Tetragonal TiMoC from first principles

The starting structure is that of Ti2N (I4_1/amd), with half of the Ti replaced by Mo and N replaced by C in one ordered arrangement.

How was it computed?
We optimised the atoms and lattice with plane-wave PBEsol, keeping the symmetry. For comparison we relaxed it with the machine-learned potential PET-OMat-S.

Computing times, on virtual CPUs of a shared Intel Xeon (Granite Rapids) server
Method | k-points | One run
PBEsol | 13×13×13 | 2.3 min on 1 CPU
r2SCAN | 13×13×13 | 2.7 min on 1 CPU
PET-OMat-S | n/a | under 1 s on 1 CPU
One run is the wall time to compute the 6-atom cell from scratch, at fixed geometry with those k-points, plus any analysis of its bands, orbitals and charges, which differs between methods.

The formation energy's elemental references include diamond-cubic C. The plasma energy is the unscreened one, from the bands' slopes on the Fermi surface, which was sampled on a fine grid of its own, and not on the k-mesh. It is not the plasmon's energy, which is shifted by transitions between bands. Among metals that have been measured, Drude fits to optical data mostly come within 10% of such values for simple and noble metals. They are up to about 40% lower for transition metals and their compounds, and lower still for strongly correlated ones. The mean over directions is a root mean square. The resistivity is only the part that phonons cause in a perfect, ordered crystal, by the Boltzmann equation with harmonic phonons and no thermal expansion. In tests, half of 39 compounds measured 1.2 to 2 times PBEsol's, in part from their defects. A third measured more, carbides often several times as much, and a few somewhat less. With a mean free path under about 3 nm a real metal's resistivity begins to saturate. That is left out, and may be why PBEsol puts titanium's and vanadium's about 25% high. The mean over directions is the inverse of the mean conductivity, and is near a polycrystal's value.

Where are the atoms?
The crystal is tetragonal, I41md (No. 109), with a = 4.219 Å, c = 8.507 Å. Its sites are C 4a (0, 0, 0.501); Ti 4a (0, 0, 0.260); Mo 4a (0, 0, 0.739).

What is known of its stability?
At 0 K, PBEsol finds no imaginary vibration in a supercell of 162 atoms.

What does the calculation predict?
Property | Method and value
Formation energy (eV/atom) | PBEsol gives −0.452, PET-OMat-S gives −0.423
Volume per atom (Å³) | PBEsol gives 12.62, PET-OMat-S gives 12.94
Resistivity from phonons at 300 K (mean over directions), in μΩ cm | PBEsol gives 74.0
Drude plasma energy (mean over directions), in eV | PBEsol gives 3.02

It has no band gap in PBEsol, and the states at the Fermi level are mainly Ti d and Mo d.